ScMnCo (Imma)

The starting structure is that of ScFe2 (Fd-3m), with Fe replaced by equal parts of Mn and Co in one ordered arrangement.

Method
The geometry is from PBEsol (420 eV cutoff) under symmetry constraints. Single-point runs followed with r2SCAN. Values from the machine-learned potential PET-OMat-S follow a separate relaxation.

Computing times, on virtual CPUs of a shared Intel Xeon (Granite Rapids) server
Method | k-points | One run
PBEsol | 11×11×11 | 2.1 min on 4 CPUs
r2SCAN | 11×11×11 | 2.8 min on 6 CPUs
PET-OMat-S | n/a | under 1 s on 1 CPU
One run is the wall time to compute the 6-atom cell from scratch, at fixed geometry with those k-points, plus any analysis of its bands, orbitals and charges, which differs between methods.

The density of states is a broadened average over interpolated bands, and can be 20% or more from the value at the Fermi level itself. The formation energy's elemental references include antiferromagnetic fcc Mn. Bulk ScMnCo was computed with parallel spins. At its relaxed geometry under PBEsol, the lower of two antiparallel starts ends about 25 meV per magnetic atom lower, so the moment, gap and stability given are not the ground state's.

Structure
data_ScMnCo
_symmetry_space_group_name_H-M 'Imma'
_symmetry_Int_Tables_number 74
_cell_length_a 4.552
_cell_length_b 4.991
_cell_length_c 6.967
_cell_angle_alpha 90
_cell_angle_beta 90
_cell_angle_gamma 90
loop_
_atom_site_label
_atom_site_fract_x
_atom_site_fract_y
_atom_site_fract_z
Sc1 0 0.25 0.1208
Mn1 0.25 0.25 0.75
Co1 0 0 0.5

Properties
Property | Method and value
Formation energy (eV/atom) | PBEsol gives −0.282, PET-OMat-S gives −0.266
Spin moment per atom (μB) | PBEsol gives 0.39, r2SCAN gives 0.82
Volume per atom (Å³) | PBEsol gives 13.19, PET-OMat-S gives 13.80
Bulk modulus (GPa) | PBEsol gives 168, PET-OMat-S gives 134
Density of states at E_F (states/eV per atom) | PBEsol gives 0.93, r2SCAN gives 0.80
Shear modulus (GPa) | PBEsol gives 68, PET-OMat-S gives 49

It has no band gap in PBEsol, and the states at the Fermi level are mainly Mn d and Co d.

Stability
At 0 K, PBEsol finds no imaginary vibration at the zone centre.